Relaxed structures: ZrRhPdAu

One point defect at a time was put into ZrRhPdAu: Pd vacancy; Au-on-Pd antisite; Au vacancy. The perfect cell has 32 atoms. Its lattice was held, and the atoms relaxed.

A neutral Pd vacancy in ZrRhPdAu (Pmmm), 32-atom cell, relaxed in r2SCAN:
{"group": "Fmmm", "cell": {"a": 8.467, "b": 15.327, "c": 16.058}, "sites": [["Au", "16m", 0, 0.1218, 0.1226], ["Au", "16m", 0, 0.1256, 0.3754], ["Pd", "4b", 0, 0, 0.5], ["Pd", "8c", 0, 0.25, 0.25], ["Pd", "8h", 0, 0.2492, 0], ["Pd", "8i", 0, 0, 0.2494], ["Rh", "16j", 0.25, 0.25, 0.1244], ["Rh", "16n", 0.2487, 0, 0.3753], ["Zr", "16k", 0.25, 0.1268, 0.25], ["Zr", "16o", 0.2464, 0.1216, 0]]}

A neutral Pd vacancy in ZrRhPdAu (Pmmm), 32-atom cell, relaxed in PBEsol:
{"group": "Fmmm", "cell": {"a": 8.383, "b": 15.245, "c": 15.958}, "sites": [["Au", "16m", 0, 0.1221, 0.3771], ["Au", "16m", 0, 0.1256, 0.1246], ["Pd", "4a", 0, 0, 0], ["Pd", "8c", 0, 0.25, 0.25], ["Pd", "8h", 0, 0.2492, 0.5], ["Pd", "8i", 0, 0, 0.2506], ["Rh", "16j", 0.25, 0.25, 0.1242], ["Rh", "16n", 0.2486, 0, 0.1251], ["Zr", "16k", 0.25, 0.1266, 0.25], ["Zr", "16o", 0.2461, 0.1215, 0.5]]}

A neutral Au-on-Pd antisite in ZrRhPdAu (Pmmm), 32-atom cell, relaxed in r2SCAN:
{"group": "Fmmm", "cell": {"a": 8.467, "b": 15.327, "c": 16.058}, "sites": [["Au", "4a", 0, 0, 0], ["Au", "16m", 0, 0.125, 0.3748], ["Au", "16m", 0, 0.1259, 0.1256], ["Pd", "4b", 0, 0, 0.5], ["Pd", "8c", 0, 0.25, 0.25], ["Pd", "8h", 0, 0.2496, 0], ["Pd", "8i", 0, 0, 0.2503], ["Rh", "16j", 0.25, 0.25, 0.1251], ["Rh", "16n", 0.2496, 0, 0.3751], ["Zr", "16k", 0.25, 0.1245, 0.25], ["Zr", "16o", 0.2458, 0.1273, 0.5]]}

A neutral Au-on-Pd antisite in ZrRhPdAu (Pmmm), 32-atom cell, relaxed in PBEsol:
{"group": "Fmmm", "cell": {"a": 8.383, "b": 15.245, "c": 15.958}, "sites": [["Au", "4b", 0, 0, 0.5], ["Au", "16m", 0, 0.125, 0.1252], ["Au", "16m", 0, 0.1259, 0.3745], ["Pd", "4a", 0, 0, 0], ["Pd", "8c", 0, 0.25, 0.25], ["Pd", "8h", 0, 0.2495, 0.5], ["Pd", "8i", 0, 0, 0.2498], ["Rh", "16j", 0.25, 0.25, 0.1252], ["Rh", "16n", 0.2495, 0, 0.1249], ["Zr", "16k", 0.25, 0.1246, 0.25], ["Zr", "16o", 0.2459, 0.1273, 0]]}

A neutral Au vacancy in ZrRhPdAu (Pmmm), 32-atom cell, relaxed in r2SCAN:
{"group": "Fmmm", "cell": {"a": 8.467, "b": 15.327, "c": 16.058}, "sites": [["Au", "4a", 0, 0, 0], ["Au", "8c", 0, 0.25, 0.25], ["Au", "8h", 0, 0.2483, 0.5], ["Au", "8i", 0, 0, 0.2496], ["Pd", "16m", 0, 0.1223, 0.3777], ["Pd", "16m", 0, 0.1248, 0.1249], ["Rh", "16k", 0.25, 0.1243, 0.25], ["Rh", "16o", 0.2499, 0.1247, 0.5], ["Zr", "16j", 0.25, 0.25, 0.1266], ["Zr", "16n", 0.242, 0, 0.3803]]}

A neutral Au vacancy in ZrRhPdAu (Pmmm), 32-atom cell, relaxed in PBEsol:
{"group": "Fmmm", "cell": {"a": 8.383, "b": 15.245, "c": 15.958}, "sites": [["Au", "4a", 0, 0, 0], ["Au", "8c", 0, 0.25, 0.25], ["Au", "8h", 0, 0.2486, 0.5], ["Au", "8i", 0, 0, 0.2497], ["Pd", "16m", 0, 0.1227, 0.3775], ["Pd", "16m", 0, 0.1247, 0.125], ["Rh", "16k", 0.25, 0.1241, 0.25], ["Rh", "16o", 0.2497, 0.1248, 0.5], ["Zr", "16j", 0.25, 0.25, 0.1263], ["Zr", "16n", 0.2421, 0, 0.3801]]}
